Relaxed structures from a DFT study of H on Ge's site in GeSi (F-43m)

They can include metastable forms and reference structures, such as a clean host or a free molecule. Learned potentials proposed many of the starting structures, and made any amorphous part.

A periodic cell (Ge63HSi64, charge +1), relaxed in r2SCAN:
128
Lattice="-11.0936 0 11.0936 0 11.0936 11.0936 -11.0936 11.0936 0" pbc="T T T"
Ge -5.553 5.555 0.009
Ge -8.302 8.315 0.044
Ge -2.724 0.015 2.74
Ge -11.096 13.795 2.718
Ge -5.544 2.773 2.78
Ge -8.305 5.535 2.792
Ge -2.763 5.533 2.778
Ge -11.052 8.321 2.792
Ge -5.518 8.304 2.793
Ge -8.318 11.054 2.781
Si -4.157 4.159 4.167
Si -6.924 6.931 4.173
Si -9.684 9.691 4.204
Si -12.48 12.484 4.173
Ge -5.546 0.009 5.549
Ge -0.006 5.546 5.548
Ge -11.085 5.557 5.54
Ge -13.862 8.333 5.545
Ge -5.562 11.083 5.534
Ge -8.333 13.861 5.539
Ge -8.317 2.772 5.555
Ge -5.54 5.546 5.558
Ge -8.303 8.302 5.58
Ge -2.762 8.318 5.557
Ge -11.092 11.093 5.552
Ge -13.866 13.874 5.558
Si -6.93 4.157 6.94
Si -4.154 6.938 6.942
Si -12.476 9.71 6.941
Si -15.249 12.479 6.94
Si -9.709 12.479 6.94
Si -12.476 15.257 6.946
Si -9.707 6.924 6.953
Si -6.927 9.707 6.952
Ge -8.319 5.531 8.334
Ge -13.875 5.559 8.316
Ge -16.645 8.331 8.325
Ge -11.093 8.321 8.327
Ge -5.539 8.317 8.336
Ge -13.864 11.094 8.326
Ge -8.323 11.095 8.327
Ge -16.631 13.873 8.324
Ge -11.092 13.867 8.328
Ge -5.565 13.877 8.314
Ge -13.863 16.648 8.329
Ge -8.33 16.651 8.326
Ge -8.354 0.019 8.368
Ge -0.011 8.377 8.382
Si -9.717 4.145 9.715
Si -12.482 6.935 9.708
Si -6.938 6.932 9.712
Si -15.251 9.709 9.712
Si -9.707 9.707 9.712
Si -4.155 9.721 9.712
Si -18.019 12.487 9.714
Si -12.479 12.481 9.712
Si -6.938 12.484 9.709
Si -15.247 15.258 9.716
Si -9.707 15.255 9.712
Si -12.472 18.03 9.722
Ge -11.097 5.544 11.093
Ge -5.55 5.547 11.092
Ge -13.865 8.321 11.096
Ge -8.321 8.321 11.097
Ge -2.717 8.376 11.093
Ge -16.638 11.093 11.098
Ge -11.093 11.094 11.097
Ge -5.549 11.099 11.096
Ge -19.471 13.799 11.099
Ge -13.863 13.867 11.098
Ge -8.322 13.869 11.098
Ge -2.808 13.896 11.09
Ge -11.086 16.642 11.104
Si -20.844 12.301 12.438
Si -12.475 4.147 12.473
Si -15.239 6.924 12.484
Si -9.712 6.934 12.477
Si -17.99 9.693 12.505
Si -12.479 9.708 12.481
Si -6.937 9.712 12.479
Si -15.251 12.48 12.481
Si -9.707 12.481 12.482
Si -4.16 12.481 12.479
Si -18.053 15.235 12.48
Si -6.931 15.249 12.484
Si -12.478 15.255 12.483
Si -15.24 18.048 12.483
Si -9.692 18.006 12.501
Si -12.365 20.821 12.489
Ge -8.33 5.543 13.861
Ge -11.093 8.321 13.867
Ge -5.545 8.329 13.863
Ge -13.864 11.095 13.867
Ge -8.321 11.096 13.869
Ge -16.651 13.863 13.857
Ge -11.092 13.868 13.866
Ge -13.864 16.652 13.86
Si -18.036 12.483 15.247
Si -20.805 15.232 15.23
Si -15.266 15.264 15.239
Si -15.241 20.8 15.24
Si -12.477 6.934 15.252
Si -15.238 9.708 15.262
Si -9.711 9.712 15.251
Si -12.482 12.486 15.25
Si -6.936 12.481 15.256
Si -9.707 15.247 15.259
Si -18.032 18.029 15.252
Si -12.486 18.034 15.254
Ge -8.328 8.329 16.644
Ge -11.095 11.1 16.637
Ge -13.877 13.877 16.625
Ge -16.647 16.646 16.635
Si -12.479 9.724 18.032
Si -15.29 12.501 17.994
Si -9.715 12.482 18.03
Si -18.043 15.263 18.018
Si -12.498 15.278 18.003
Si -15.262 18.037 18.02
Si -20.802 18.05 18.046
Si -18.043 20.8 18.041
Ge -13.916 11.105 19.367
Ge -11.103 13.899 19.38
Si -12.578 12.561 20.706
Si -15.276 15.273 20.788
Si -18.025 18.029 20.796
Si -20.782 20.812 20.91
H -11.735 11.684 21.548

A periodic cell (Ge63HSi64, charge -1), relaxed in r2SCAN:
128
Lattice="-11.0936 0 11.0936 0 11.0936 11.0936 -11.0936 11.0936 0" pbc="T T T"
Ge -2.785 5.548 2.773
Ge -5.559 8.318 2.773
Si -9.737 9.717 4.083
Si -12.489 12.467 4.085
Si -4.184 4.156 4.15
Si -6.954 6.925 4.152
Ge -2.781 2.749 5.499
Ge -5.574 5.536 5.543
Ge -8.362 8.33 5.5
Ge -11.1 11.106 5.498
Ge -2.788 8.318 5.561
Si -6.962 4.153 6.943
Si -9.72 6.942 6.922
Si -4.189 6.918 6.926
Si -12.481 9.723 6.903
Si -6.973 9.713 6.894
Si -15.265 12.484 6.918
Si -9.717 12.486 6.901
Si -12.491 15.229 6.893
Ge -5.583 2.747 8.319
Ge -8.362 5.536 8.323
Ge -2.805 5.497 8.282
Ge -13.873 5.561 8.317
Ge -16.641 8.324 8.314
Ge -11.105 8.336 8.308
Ge -5.61 8.308 8.281
Ge -13.873 11.099 8.304
Ge -8.336 11.106 8.301
Ge -11.101 13.867 8.3
Ge -11.103 19.393 8.343
Ge -2.803 11.095 8.35
Si -9.732 4.138 9.731
Si -12.484 6.947 9.705
Si -6.962 6.93 9.701
Si -15.258 9.716 9.703
Si -9.718 9.72 9.698
Si -4.224 9.685 9.656
Si -18.07 12.467 9.73
Si -12.488 12.484 9.695
Si -6.946 12.485 9.696
Si -15.278 15.235 9.699
Si -9.72 15.256 9.694
Si -12.518 17.977 9.653
Ge -2.697 8.411 10.994
Ge -11.105 5.557 11.101
Ge -5.483 5.626 11.08
Ge -13.875 8.329 11.095
Ge -8.333 8.335 11.091
Ge -16.65 11.095 11.099
Ge -11.103 11.103 11.094
Ge -5.554 11.104 11.082
Ge -13.872 13.868 11.091
Ge -8.335 13.871 11.085
Ge -2.807 13.856 11.088
Ge -19.324 13.972 11.118
Ge -11.103 16.648 11.08
Ge -5.558 16.636 11.097
Ge -8.337 19.386 11.082
H -21.44 11.818 11.577
Si -12.152 21.142 11.779
Si -15.168 18.128 12.449
Si -12.503 4.16 12.467
Si -15.264 6.935 12.479
Si -9.717 6.951 12.484
Si -18.04 9.692 12.466
Si -12.489 9.716 12.485
Si -6.941 9.723 12.474
Si -15.256 12.483 12.481
Si -9.717 12.489 12.484
Si -4.187 12.497 12.495
Si -17.946 15.347 12.498
Si -12.483 15.262 12.472
Si -6.954 15.251 12.485
Si -9.709 18.019 12.489
Si -20.662 12.621 12.55
Ge -2.629 11.071 13.644
Ge -11.132 19.591 13.625
Ge -5.517 8.358 13.849
Ge -13.844 16.688 13.848
Ge -11.087 2.817 13.869
Ge -8.303 5.59 13.873
Ge -11.106 8.33 13.88
Ge -19.37 11.111 13.879
Ge -13.875 11.098 13.879
Ge -8.337 11.096 13.875
Ge -16.607 13.901 13.876
Ge -11.112 13.867 13.875
Ge -5.59 13.857 13.884
Ge -8.349 16.617 13.883
Si -12.438 18.123 15.159
Si -15.184 20.859 15.168
Si -12.495 6.935 15.259
Si -15.263 9.702 15.258
Si -9.723 9.717 15.274
Si -17.995 12.502 15.258
Si -12.488 12.479 15.275
Si -6.97 12.479 15.287
Si -9.727 15.233 15.285
Si -20.793 15.288 15.252
Si -15.22 15.294 15.257
Si -18.006 18.074 15.254
Ge -11.095 5.56 16.645
Ge -16.632 11.103 16.649
Ge -5.555 11.084 16.637
Ge -19.408 13.883 16.627
Ge -16.635 16.663 16.635
Ge -11.116 16.655 16.635
Ge -13.857 19.442 16.586
Ge -8.318 8.341 16.659
Ge -11.118 11.087 16.68
Ge -8.372 13.834 16.704
Ge -13.86 13.886 16.66
Si -15.25 12.493 18.037
Si -18.025 15.267 18.018
Si -20.801 18.037 18.033
Si -15.237 18.055 18
Si -12.506 9.694 18.063
Si -9.756 12.443 18.125
Si -12.467 15.214 18.101
Si -18.083 20.826 18.1
Ge -16.645 13.88 19.412
Ge -19.413 16.645 19.411
Ge -11.165 13.717 19.6
Ge -19.577 22.12 19.596
Si -15.259 15.267 20.798
Si -18.021 18.029 20.796
Si -12.537 12.198 21.103
Si -21.082 20.751 21.087

A periodic cell (Ge63HSi64, charge -3), relaxed in r2SCAN:
128
Lattice="-11.0936 0 11.0936 0 11.0936 11.0936 -11.0936 11.0936 0" pbc="T T T"
Ge -5.542 2.777 2.776
Ge -8.333 5.572 2.771
Si -9.705 9.716 4.119
Si -12.483 12.496 4.139
Si -4.161 4.169 4.171
Si -6.938 6.947 4.171
Ge -13.855 8.325 5.532
Ge -8.336 8.345 5.545
Ge -16.616 11.092 5.529
Ge -11.09 11.103 5.526
Ge -8.333 2.776 5.568
Ge -11.109 5.551 5.557
Ge -5.548 5.558 5.559
Ge -13.86 13.869 5.552
Si -6.938 4.169 6.948
Si -9.7 6.932 6.936
Si -4.163 6.949 6.949
Si -12.472 9.717 6.926
Si -6.925 9.711 6.936
Si -15.261 12.493 6.94
Si -9.704 12.485 6.926
Si -12.484 15.269 6.94
Ge -8.295 0.009 8.301
Ge -13.855 5.535 8.321
Ge -8.335 5.543 8.347
Ge -16.634 8.322 8.319
Ge -11.095 8.322 8.322
Ge -5.535 8.347 8.349
Ge -13.867 11.098 8.32
Ge -8.312 11.106 8.324
Ge -16.654 13.867 8.343
Ge -11.088 13.877 8.32
Ge -13.857 16.665 8.342
Si -9.706 4.118 9.718
Si -12.472 6.926 9.717
Si -6.926 6.934 9.711
Si -15.257 9.717 9.717
Si -9.7 9.71 9.709
Si -4.106 9.717 9.717
Si -18.063 12.504 9.74
Si -12.48 12.489 9.71
Si -6.914 12.483 9.716
Si -15.257 15.268 9.711
Si -9.706 15.267 9.715
Si -12.493 18.072 9.739
Ge -16.621 5.538 11.091
Ge -11.092 5.524 11.103
Ge -19.404 8.322 11.103
Ge -13.867 8.321 11.098
Ge -8.313 8.325 11.104
Ge -16.659 11.1 11.1
Ge -11.091 11.098 11.099
Ge -5.511 11.104 11.101
Ge -13.867 13.878 11.101
Ge -8.312 13.876 11.096
Ge -16.641 16.647 11.117
Ge -11.088 16.668 11.099
Ge -19.522 13.783 11.183
Ge -13.775 19.526 11.181
Si -21.135 12.24 12.238
Si -12.232 21.136 12.238
Si -12.485 4.138 12.498
Si -15.261 6.942 12.495
Si -9.706 6.927 12.482
Si -18.066 9.746 12.509
Si -12.48 9.709 12.49
Si -6.914 9.718 12.48
Si -15.261 12.486 12.486
Si -9.7 12.488 12.488
Si -4.127 12.497 12.496
Si -18.052 15.222 12.454
Si -12.476 15.272 12.486
Si -6.932 15.269 12.492
Si -15.215 18.06 12.452
Si -9.734 18.076 12.507
Ge -19.521 11.187 13.789
Ge -22.145 13.806 13.806
Ge -11.174 19.531 13.787
Ge -13.792 22.16 13.804
Ge -13.861 5.551 13.868
Ge -16.657 8.345 13.867
Ge -11.088 8.321 13.877
Ge -13.868 11.102 13.878
Ge -8.31 11.098 13.875
Ge -16.653 13.875 13.877
Ge -11.092 13.877 13.876
Ge -19.404 16.629 13.865
Ge -13.863 16.667 13.874
Ge -16.613 19.42 13.864
Si -18.051 12.454 15.227
Si -20.814 15.224 15.221
Si -18.015 18.03 15.241
Si -12.44 18.061 15.226
Si -15.209 20.828 15.22
Si -12.487 6.941 15.268
Si -15.259 9.713 15.268
Si -9.707 9.718 15.266
Si -12.477 12.488 15.271
Si -6.932 12.494 15.268
Si -15.241 15.255 15.254
Si -9.703 15.268 15.265
Ge -19.404 13.871 16.627
Ge -22.175 16.626 16.623
Ge -16.632 16.646 16.643
Ge -19.401 19.414 16.638
Ge -13.859 8.344 16.665
Ge -16.637 11.12 16.651
Ge -11.09 11.102 16.667
Ge -13.865 13.876 16.666
Si -18.016 15.247 18.03
Si -20.8 18.016 18.012
Si -15.234 18.032 18.029
Si -18.006 20.813 18.014
Si -12.497 9.742 18.072
Si -15.211 12.451 18.066
Si -9.73 12.507 18.07
Si -12.441 15.219 18.067
Ge -11.091 8.303 19.392
Ge -16.614 13.868 19.416
Ge -19.403 16.645 19.412
Ge -13.769 11.183 19.537
Ge -11.169 13.78 19.537
Si -20.74 20.747 20.729
Si -15.215 15.228 20.825
Si -18.016 18.027 20.813
Si -12.222 12.234 21.169
H -21.634 21.648 21.517
Ge -13.798 13.81 22.159

A periodic cell (Ge63HSi64, charge -2, atomic moments summing to 0.5 μB), relaxed in r2SCAN:
128
Lattice="-11.0936 0 11.0936 0 11.0936 11.0936 -11.0936 11.0936 0" pbc="T T T"
Ge -0.01 2.71 2.706
Ge -5.544 2.78 2.768
Ge -8.331 5.569 2.767
Si -9.707 9.706 4.144
Si -4.169 4.175 4.165
Si -6.944 6.95 4.165
Si -12.506 12.498 4.16
Ge -11.1 11.102 5.532
Ge -2.787 2.784 5.559
Ge -5.555 5.562 5.552
Ge -8.327 8.338 5.557
Si -6.945 4.171 6.936
Si -9.707 6.933 6.935
Si -4.164 6.951 6.937
Si -12.485 9.713 6.923
Si -6.922 9.713 6.939
Si -15.274 12.488 6.938
Si -9.71 12.483 6.924
Si -12.488 15.268 6.936
Ge -5.573 2.776 8.333
Ge -8.33 5.549 8.337
Ge -2.773 5.572 8.332
Ge -11.101 8.324 8.316
Ge -5.523 8.348 8.344
Ge -13.877 11.097 8.315
Ge -8.318 11.104 8.319
Ge -11.094 13.874 8.316
Si -9.711 4.133 9.704
Si -12.487 6.93 9.701
Si -6.921 6.939 9.704
Si -15.271 9.712 9.7
Si -9.706 9.709 9.702
Si -4.102 9.727 9.719
Si -18.075 12.491 9.718
Si -12.488 12.488 9.701
Si -6.921 12.487 9.703
Si -15.264 15.266 9.701
Si -9.706 15.263 9.701
Si -12.483 18.067 9.72
Ge -11.105 5.532 11.086
Ge -13.88 8.322 11.084
Ge -8.316 8.323 11.092
Ge -16.67 11.096 11.085
Ge -11.097 11.099 11.087
Ge -5.521 11.108 11.091
Ge -19.554 13.76 11.147
Ge -13.876 13.876 11.09
Ge -8.315 13.876 11.087
Ge -16.643 16.645 11.106
Ge -11.092 16.66 11.087
Ge -13.746 19.543 11.158
Si -21.207 12.221 12.241
Si -12.222 21.109 12.338
Si -18.074 15.206 12.436
Si -15.205 18.068 12.442
Si -12.504 4.159 12.486
Si -15.274 6.946 12.48
Si -9.713 6.925 12.466
Si -18.077 9.732 12.484
Si -12.488 9.707 12.472
Si -6.919 9.716 12.467
Si -15.271 12.48 12.469
Si -9.705 12.487 12.474
Si -4.134 12.497 12.483
Si -12.482 15.266 12.472
Si -6.936 15.267 12.482
Si -9.73 18.061 12.49
Ge -8.326 5.523 13.844
Ge -5.528 8.319 13.847
Ge -19.55 11.145 13.771
Ge -11.145 19.495 13.819
Ge -13.814 22.171 13.822
Ge -13.879 5.563 13.863
Ge -16.667 8.344 13.856
Ge -11.096 8.318 13.857
Ge -13.875 11.099 13.858
Ge -8.314 11.098 13.859
Ge -16.669 13.865 13.852
Ge -11.095 13.875 13.861
Ge -13.873 16.655 13.858
Si -15.265 9.712 15.249
Si -9.71 9.712 15.241
Si -18.074 12.453 15.201
Si -12.483 12.483 15.248
Si -20.824 15.208 15.197
Si -15.259 15.246 15.232
Si -18.022 18.015 15.219
Si -12.466 18.047 15.223
Si -15.225 20.815 15.215
Si -12.492 6.944 15.254
Si -6.934 12.491 15.252
Si -9.709 15.266 15.251
Ge -11.096 5.518 16.597
Ge -13.868 8.345 16.647
Ge -8.313 8.311 16.609
Ge -16.647 11.109 16.632
Ge -11.093 11.097 16.64
Ge -5.527 11.09 16.61
Ge -19.421 13.86 16.61
Ge -13.871 13.872 16.639
Ge -8.331 13.872 16.642
Ge -16.641 16.636 16.623
Ge -11.105 16.651 16.637
Ge -13.866 19.415 16.621
Si -12.487 9.731 18.047
Si -15.216 12.46 18.045
Si -9.726 12.497 18.038
Si -18.024 15.236 18.005
Si -12.465 15.236 18.031
Si -20.798 17.994 17.975
Si -15.248 18.022 18.012
Si -18.009 20.8 17.986
Ge -11.086 8.28 19.354
Ge -8.294 11.091 19.363
Ge -16.623 13.864 19.399
Ge -19.408 16.633 19.389
Ge -13.867 16.629 19.402
Ge -16.643 19.409 19.395
Ge -13.766 11.163 19.511
Ge -11.143 13.824 19.472
Si -20.738 20.729 20.688
Si -15.243 15.241 20.803
Si -18.027 18.019 20.79
Si -12.266 12.364 21.06
H -21.644 21.6 21.482
Ge -13.829 13.846 22.153
Ge -16.637 16.638 22.174
Ge -19.412 19.405 22.172

A periodic cell (Ge63HSi64, atomic moments summing to 0.5 μB), relaxed in r2SCAN:
128
Lattice="-11.0936 0 11.0936 0 11.0936 11.0936 -11.0936 11.0936 0" pbc="T T T"
Ge -5.564 5.563 0.006
Ge -8.34 8.316 0.022
Ge -5.529 2.757 2.775
Ge -8.305 5.513 2.79
Ge -2.773 5.547 2.777
Ge -11.058 8.318 2.757
Ge -5.541 8.313 2.783
Ge -8.322 11.079 2.777
Si -12.474 12.473 4.141
Si -4.156 4.155 4.162
Si -6.93 6.923 4.164
Si -9.695 9.693 4.176
Ge -11.087 5.567 5.527
Ge -13.864 8.335 5.53
Ge -11.092 11.094 5.541
Ge -5.553 11.091 5.541
Ge -13.866 13.853 5.538
Ge -8.329 13.868 5.541
Ge -8.32 2.755 5.567
Ge -5.545 5.541 5.55
Ge -0.006 5.55 5.551
Ge -8.309 8.31 5.558
Ge -2.769 8.319 5.557
Si -6.934 4.154 6.939
Si -9.706 6.933 6.94
Si -4.158 6.927 6.937
Si -12.478 9.71 6.931
Si -6.928 9.705 6.941
Si -15.258 12.475 6.933
Si -9.709 12.479 6.933
Si -12.48 15.24 6.928
Ge -11.106 2.829 8.276
Ge -8.319 5.544 8.325
Ge -13.881 5.573 8.309
Ge -16.66 8.335 8.325
Ge -11.095 8.323 8.321
Ge -5.538 8.319 8.326
Ge -13.869 11.091 8.319
Ge -8.32 11.095 8.32
Ge -16.657 13.849 8.325
Ge -11.094 13.863 8.323
Ge -13.876 16.617 8.315
Ge -8.329 16.648 8.322
Ge -11.098 19.437 8.369
Si -9.714 4.159 9.709
Si -12.484 6.939 9.707
Si -6.933 6.936 9.708
Si -15.259 9.711 9.709
Si -9.707 9.709 9.706
Si -4.148 9.71 9.711
Si -18.056 12.468 9.718
Si -12.482 12.477 9.707
Si -6.933 12.482 9.705
Si -15.264 15.239 9.709
Si -9.707 15.25 9.708
Si -12.489 18.003 9.696
Ge -8.369 2.735 11.105
Ge -13.905 2.825 11.084
Ge -11.098 5.55 11.092
Ge -5.542 5.553 11.091
Ge -13.871 8.323 11.094
Ge -8.322 8.322 11.093
Ge -16.653 11.089 11.098
Ge -11.095 11.094 11.095
Ge -5.542 11.097 11.091
Ge -13.869 13.861 11.095
Ge -8.32 13.865 11.095
Ge -11.092 16.635 11.095
Ge -13.798 19.455 11.085
Si -12.238 20.829 12.332
Si -12.482 4.163 12.479
Si -15.252 6.933 12.483
Si -9.711 6.937 12.477
Si -18.024 9.692 12.491
Si -12.483 9.709 12.48
Si -6.933 9.712 12.476
Si -20.846 12.388 12.472
Si -15.258 12.475 12.479
Si -9.706 12.478 12.481
Si -4.135 12.473 12.469
Si -18.044 15.248 12.477
Si -12.48 15.249 12.479
Si -6.921 15.236 12.483
Si -9.684 17.986 12.499
Si -15.228 18.052 12.471
Ge -11.09 2.755 13.842
Ge -13.751 22.168 13.756
Ge -8.321 5.555 13.865
Ge -11.096 8.323 13.867
Ge -5.536 8.33 13.857
Ge -13.869 11.094 13.869
Ge -8.319 11.094 13.87
Ge -16.649 13.867 13.858
Ge -11.094 13.864 13.868
Ge -13.864 16.648 13.857
Si -20.802 15.256 15.245
Si -15.262 15.262 15.243
Si -12.48 18.043 15.236
Si -15.214 20.815 15.207
Si -12.481 6.936 15.255
Si -15.249 9.704 15.259
Si -9.712 9.711 15.255
Si -18.033 12.483 15.251
Si -12.482 12.481 15.255
Si -6.931 12.477 15.257
Si -9.705 15.235 15.267
Si -18.025 18.041 15.256
Ge -11.097 11.096 16.646
Ge -13.874 13.877 16.63
Ge -16.646 16.647 16.637
Ge -16.641 22.181 16.64
Ge -8.329 8.329 16.651
Si -12.475 9.707 18.039
Si -15.268 12.49 18.013
Si -18.038 15.26 18.022
Si -12.498 15.295 17.995
Si -20.81 18.041 18.042
Si -15.268 18.052 18.016
Si -9.721 12.471 18.053
Si -18.076 20.816 18.067
Ge -13.886 11.102 19.393
Ge -16.648 13.877 19.408
Ge -19.529 22.163 19.529
Si -12.562 12.593 20.716
Si -15.281 15.29 20.788
Si -18.043 18.037 20.803
Si -20.965 20.811 21.022
H -11.682 11.784 21.585

A periodic cell (Ge26HSi27, charge +1), relaxed in r2SCAN:
54
Lattice="-8.3202 0 8.3202 0 8.3202 8.3202 -8.3202 8.3202 0" pbc="T T T"
Ge -2.747 2.762 0.035
Ge -5.536 5.515 0.03
Ge -2.78 0.021 2.766
Ge -5.546 2.771 2.776
Ge -0.048 2.792 2.752
Ge -8.297 5.509 2.795
Ge -2.806 5.582 2.776
Si -6.948 6.961 4.143
Si -4.174 4.181 4.15
Si -9.718 9.717 4.162
Ge -5.563 0.023 5.547
Ge -2.801 2.775 5.526
Ge -0.052 5.522 5.512
Ge -5.548 5.582 5.521
Ge -8.334 8.327 5.54
Ge -5.559 11.088 5.54
Ge -8.291 2.766 5.577
Ge -11.086 5.542 5.562
Si -6.933 4.213 6.914
Si -9.715 6.953 6.934
Si -4.167 6.965 6.916
Si -12.487 9.717 6.929
Si -6.946 9.709 6.928
Si -9.728 12.456 6.922
Ge -5.579 2.788 8.278
Ge -2.812 5.527 8.276
Ge -8.333 5.564 8.314
Ge -11.112 8.326 8.314
Ge -5.559 8.323 8.312
Ge -8.339 11.085 8.311
H -8.22 1.003 8.427
Si -15.375 9.748 9.599
Si -9.732 4.211 9.714
Si -12.506 6.962 9.701
Si -6.952 6.952 9.697
Si -9.724 9.709 9.7
Si -4.178 9.708 9.699
Si -6.943 12.446 9.702
Si -12.514 12.458 9.723
Si -9.821 15.087 9.812
Ge -13.954 8.364 11.015
Ge -5.57 5.556 11.074
Ge -8.337 8.326 11.088
Ge -11.109 11.087 11.09
Si -9.729 6.962 12.478
Si -12.504 9.701 12.464
Si -6.945 9.71 12.464
Si -9.734 12.442 12.508
Si -15.243 12.461 12.453
Si -12.486 15.207 12.483
Ge -11.048 8.373 13.917
Si -15.167 15.092 15.143
Si -12.46 12.442 15.233
Si -9.596 9.697 15.363

A periodic cell (Ge63HSi64, charge -1), relaxed in r2SCAN:
128
Lattice="-11.0936 0 11.0936 0 11.0936 11.0936 -11.0936 11.0936 0" pbc="T T T"
Ge -5.576 8.325 2.759
Si -4.161 4.156 4.138
Si -6.945 6.92 4.147
Si -9.722 9.698 4.127
Si -12.455 12.485 4.106
Ge -2.776 2.751 5.507
Ge -5.555 5.534 5.532
Ge -8.327 8.323 5.524
Ge -2.789 8.322 5.535
Ge -11.091 11.097 5.521
Si -6.951 4.158 6.925
Si -9.711 6.942 6.918
Si -4.171 6.924 6.916
Si -12.48 9.72 6.919
Si -6.935 9.709 6.912
Si -15.26 12.484 6.925
Si -9.704 12.483 6.915
Si -12.483 15.233 6.902
Ge -5.586 2.751 8.313
Ge -8.335 5.549 8.315
Ge -2.808 5.489 8.283
Ge -11.094 8.331 8.31
Ge -5.545 8.324 8.305
Ge -13.876 11.093 8.315
Ge -8.313 11.099 8.305
Ge -11.096 13.859 8.307
Ge -8.329 16.656 8.328
Ge -0.056 8.348 8.375
Si -9.736 4.16 9.688
Si -12.486 6.949 9.699
Si -6.936 6.943 9.692
Si -15.272 9.719 9.709
Si -9.704 9.718 9.695
Si -4.136 9.718 9.665
Si -18.084 12.485 9.725
Si -12.487 12.48 9.7
Si -6.917 12.483 9.692
Si -15.284 15.232 9.7
Si -9.712 15.247 9.701
Si -12.525 17.964 9.662
Ge -2.722 8.335 11.046
Ge -8.292 2.857 11.107
Ge -11.095 5.563 11.088
Ge -5.521 5.585 11.086
Ge -13.877 8.33 11.09
Ge -8.315 8.333 11.086
Ge -16.672 11.099 11.094
Ge -11.097 11.094 11.089
Ge -5.517 11.093 11.072
Ge -13.881 13.858 11.089
Ge -8.316 13.856 11.081
Ge -11.102 16.632 11.084
Ge -5.561 16.645 11.086
Ge -8.428 19.449 11.081
H -21.712 11.945 11.589
Si -12.133 20.797 12.107
Si -12.49 4.156 12.448
Si -4.094 12.478 12.431
Si -15.27 6.942 12.474
Si -9.709 6.955 12.475
Si -18.07 9.702 12.461
Si -12.491 9.717 12.48
Si -6.92 9.726 12.463
Si -15.274 12.482 12.48
Si -9.707 12.481 12.476
Si -20.747 12.608 12.541
Si -12.487 15.247 12.473
Si -6.912 15.224 12.474
Si -18 15.317 12.494
Si -9.685 17.977 12.498
Si -15.214 18.067 12.468
Ge -13.666 22.168 13.66
Ge -13.869 5.547 13.844
Ge -5.511 13.828 13.846
Ge -11.097 19.412 13.799
Ge -11.074 2.864 13.903
Ge -8.304 5.603 13.882
Ge -11.097 8.333 13.868
Ge -5.52 8.352 13.854
Ge -19.43 11.106 13.856
Ge -13.882 11.099 13.87
Ge -8.32 11.091 13.862
Ge -16.646 13.885 13.87
Ge -11.104 13.856 13.867
Ge -8.308 16.585 13.872
Ge -13.862 16.651 13.86
Si -12.492 6.941 15.244
Si -15.279 9.71 15.245
Si -18.04 12.489 15.243
Si -6.927 12.476 15.248
Si -12.47 18.043 15.233
Si -15.165 20.831 15.174
Si -9.719 9.726 15.262
Si -12.493 12.483 15.264
Si -9.71 15.227 15.266
Si -20.783 15.324 15.289
Si -15.251 15.269 15.254
Si -18.01 18.08 15.271
Ge -16.648 11.114 16.631
Ge -5.546 11.091 16.638
Ge -19.408 13.888 16.64
Ge -13.872 13.883 16.65
Ge -11.097 16.643 16.627
Ge -16.641 16.66 16.64
Ge -13.861 19.426 16.618
Ge -11.099 5.594 16.671
Ge -8.333 8.352 16.668
Ge -11.112 11.093 16.661
Ge -8.33 13.833 16.658
Si -12.523 9.715 18.036
Si -15.254 12.482 18.025
Si -18.025 15.273 18.034
Si -12.477 15.268 18.037
Si -15.266 18.06 18.022
Si -9.746 12.487 18.072
Si -20.815 18.078 18.075
Si -18.111 20.837 18.113
Ge -13.84 11.159 19.43
Ge -16.625 13.886 19.41
Ge -13.879 16.662 19.401
Ge -16.672 19.43 19.423
Ge -11.171 13.835 19.455
Ge -8.534 11.084 19.608
Si -15.229 15.259 20.807
Si -18.066 18.06 20.819
Si -12.296 12.263 20.927
Si -21.238 20.861 21.148
Ge -13.789 13.812 22.101

A periodic cell (Ge26HSi27, charge -2, atomic moments summing to 0.5 μB), relaxed in r2SCAN:
54
Lattice="-8.3202 0 8.3202 0 8.3202 8.3202 -8.3202 8.3202 0" pbc="T T T"
Ge -5.531 2.827 2.722
Ge -8.343 5.524 2.821
Si -4.147 4.222 4.128
Si -6.924 6.992 4.108
Si -9.703 9.727 4.122
Ge -2.749 2.822 5.517
Ge -5.54 5.607 5.526
Ge -8.331 8.331 5.532
Ge -5.596 0.048 5.581
Si -6.906 4.174 6.897
Si -9.714 6.941 6.931
Si -4.122 6.989 6.911
Si -6.938 9.728 6.927
Si -12.474 9.769 6.907
Si -9.701 12.54 6.93
Ge -5.62 2.716 8.33
Ge -8.317 5.531 8.308
Ge -2.853 5.505 8.334
Ge -11.113 8.342 8.304
Ge -5.546 8.327 8.319
Ge -8.331 11.119 8.318
H -9.077 16.071 8.928
Si -15.511 9.474 9.33
Si -9.716 4.148 9.704
Si -6.942 6.939 9.708
Si -12.531 6.983 9.7
Si -9.721 9.728 9.711
Si -4.132 9.729 9.683
Si -12.547 12.425 9.708
Si -6.942 12.549 9.677
Si -9.844 15.151 9.809
Ge -13.962 8.453 10.982
Ge -16.601 11.015 10.985
Ge -11.083 5.611 11.058
Ge -8.316 8.341 11.103
Ge -11.125 11.082 11.127
Ge -13.906 13.839 11.116
Ge -2.85 8.305 11.155
Si -9.722 6.976 12.508
Si -12.489 9.647 12.497
Si -6.913 9.773 12.454
Si -9.701 12.431 12.539
Si -15.309 12.451 12.485
Si -12.548 15.238 12.546
Ge -8.286 5.646 13.919
Ge -8.329 11.028 13.936
Ge -13.855 11.101 13.857
Ge -11.119 13.836 13.899
Ge -10.979 8.446 13.962
Si -12.479 12.447 15.312
Si -15.432 15.556 15.389
Si -9.274 9.423 15.528
Ge -10.971 10.995 16.589
Ge -13.939 13.977 16.575
